Relaxed structures: In5Al2P7

One point defect at a time was put into In5Al2P7: Cu interstitial; O interstitial. The perfect cell has 42 atoms. Its lattice was held, and the atoms relaxed.

In5Al2P7 (R3m), relaxed in PBEsol:
{"group": "R3m", "cell": {"a": 4.072, "c": 69.884}, "sites": [["Al", "3a", 0, 0, 0.2861], ["Al", "3a", 0, 0, 0.4281], ["In", "3a", 0, 0, 0.1414], ["In", "3a", 0, 0, 0.5731], ["In", "3a", 0, 0, 0.7151], ["In", "3a", 0, 0, 0.8572], ["In", "3a", 0, 0, 0.9993], ["P", "3a", 0, 0, 0.0356], ["P", "3a", 0, 0, 0.1776], ["P", "3a", 0, 0, 0.3198], ["P", "3a", 0, 0, 0.4619], ["P", "3a", 0, 0, 0.6096], ["P", "3a", 0, 0, 0.7517], ["P", "3a", 0, 0, 0.8935]]}

A neutral Cu interstitial in In5Al2P7 (R3m), 42-atom cell, relaxed in PBEsol:
43
Lattice="0 7.0538 0 6.1087 3.5269 0 -2.0362 -1.1756 -23.2947" pbc="T T T"
In 0.062 2.408 -23.259
In -2.023 5.849 -23.266
In 2 5.936 -23.266
P -0.035 0.05 -22.285
P 2.097 3.583 -22.284
P 4.08 7.03 -22.285
Cu 4.088 4.733 -21.565
Al 0.01 0.019 -19.916
Al 2.034 3.546 -19.916
Al 4.076 7.085 -19.916
P 2.04 1.198 -19.265
P 0.003 4.726 -19.265
P 4.075 4.725 -19.197
In 2.044 1.201 -16.707
In 0.008 4.728 -16.707
In 4.081 4.728 -16.609
P 0.026 2.387 -15.791
P 4.08 2.356 -15.792
P 2.026 5.914 -15.792
In 0.016 2.381 -13.259
In 4.081 2.367 -13.259
In 2.036 5.909 -13.259
P 0.001 0.029 -12.373
P 2.05 3.556 -12.374
P 4.08 7.072 -12.373
In 0.002 0.025 -9.844
In 2.042 3.551 -9.845
In 4.077 7.074 -9.844
P 2.041 1.199 -8.958
P 0.004 4.727 -8.958
P 4.075 4.725 -8.95
Al 2.042 1.201 -6.609
Al 0.006 4.726 -6.609
Al 4.078 4.727 -6.603
P 0.006 2.376 -5.941
P 4.078 2.374 -5.934
P 2.041 5.903 -5.934
In 0.003 2.374 -3.391
In 4.073 2.373 -3.393
In 2.037 5.899 -3.393
P 0.001 0.024 -2.49
P 2.037 3.548 -2.487
P 4.075 7.074 -2.49

A neutral O interstitial in In5Al2P7 (R3m), 42-atom cell, relaxed in PBEsol:
43
Lattice="0 7.0538 0 6.1087 3.5269 0 -2.0362 -1.1756 -23.2947" pbc="T T T"
In 0.122 2.244 -23.287
In -1.92 5.787 -23.239
In 2.14 5.768 -23.237
P -1.906 3.415 -22.399
P 2.138 3.42 -22.341
P 0.11 6.964 -22.341
Al -1.706 3.299 -20.07
Al 2.064 3.561 -19.988
Al -0.048 6.957 -19.988
P 4.123 4.569 -19.279
P 0.109 4.67 -19.279
O 3.078 7.59 -19.297
P 1.7 1.333 -19.118
In -0.139 4.744 -16.733
In 3.935 4.747 -16.733
In 1.778 1.288 -16.586
P 3.922 2.39 -15.84
P 1.895 5.934 -15.839
P -0.233 2.449 -15.709
In 3.986 2.366 -13.303
In 1.948 5.891 -13.302
In -0.122 2.385 -13.195
P -0.086 0.004 -12.387
P 1.958 3.544 -12.389
P 3.95 7.088 -12.351
In -0.042 -0.019 -9.857
In 2.002 3.518 -9.859
In 4.017 7.05 -9.828
P 1.984 1.17 -8.95
P -0.035 4.684 -8.96
P 4.038 4.689 -8.958
Al -0.005 4.67 -6.608
Al 4.065 4.67 -6.606
Al 2.023 8.2 -6.6
P -0.007 2.318 -5.924
P 2.033 5.845 -5.93
P 4.072 9.368 -5.938
In 0.037 2.289 -3.376
In 2.079 5.822 -3.38
In 4.126 9.337 -3.391
P 2.092 3.458 -2.51
P 0.045 6.991 -2.475
P 4.116 6.992 -2.473
